Relaxed structures: InGaSSe

Biaxial strain was applied to InGaSSe in the (0001) plane. Positive strain is tensile. Indices refer to the conventional cell of the ordered crystal (P-3m1). The atoms and the rest of the lattice relaxed, so that the only stress is the imposed one.

InGaSSe (P-3m1), relaxed in PBE+D3(BJ) (VASP):
{"group": "P-3m1", "cell": {"a": 3.799, "c": 16.148}, "sites": [["Ga", "2d", "1/3", "2/3", 0.3445], ["In", "2d", "1/3", "2/3", 0.1821], ["S", "2d", "1/3", "2/3", 0.5937], ["Se", "2d", "1/3", "2/3", 0.9057]]}

InGaSSe (P-3m1), +1.2% biaxial strain in the (0001) plane, relaxed in PBE+D3(BJ) (VASP):
{"group": "P-3m1", "cell": {"a": 3.845, "c": 16.025}, "sites": [["Ga", "2d", "1/3", "2/3", 0.3455], ["In", "2d", "1/3", "2/3", 0.1816], ["S", "2d", "1/3", "2/3", 0.5937], ["Se", "2d", "1/3", "2/3", 0.9052]]}

InGaSSe (P-3m1), +2.4% biaxial strain in the (0001) plane, relaxed in PBE+D3(BJ) (VASP):
{"group": "P-3m1", "cell": {"a": 3.89, "c": 15.893}, "sites": [["Ga", "2d", "1/3", "2/3", 0.3466], ["In", "2d", "1/3", "2/3", 0.1813], ["S", "2d", "1/3", "2/3", 0.5935], ["Se", "2d", "1/3", "2/3", 0.9046]]}

InGaSSe (P-3m1), +3.6% biaxial strain in the (0001) plane, relaxed in PBE+D3(BJ) (VASP):
{"group": "P-3m1", "cell": {"a": 3.936, "c": 15.764}, "sites": [["Ga", "2d", "1/3", "2/3", 0.3476], ["In", "2d", "1/3", "2/3", 0.1808], ["S", "2d", "1/3", "2/3", 0.5936], ["Se", "2d", "1/3", "2/3", 0.9041]]}

InGaSSe (P-3m1), +3.6% biaxial strain in the (0001) plane, other dimensions held, relaxed in PBE+D3(BJ) (VASP):
{"group": "P-3m1", "cell": {"a": 3.936, "c": 16.149}, "sites": [["Ga", "2d", "1/3", "2/3", 0.3447], ["In", "2d", "1/3", "2/3", 0.1812], ["S", "2d", "1/3", "2/3", 0.5973], ["Se", "2d", "1/3", "2/3", 0.902]]}
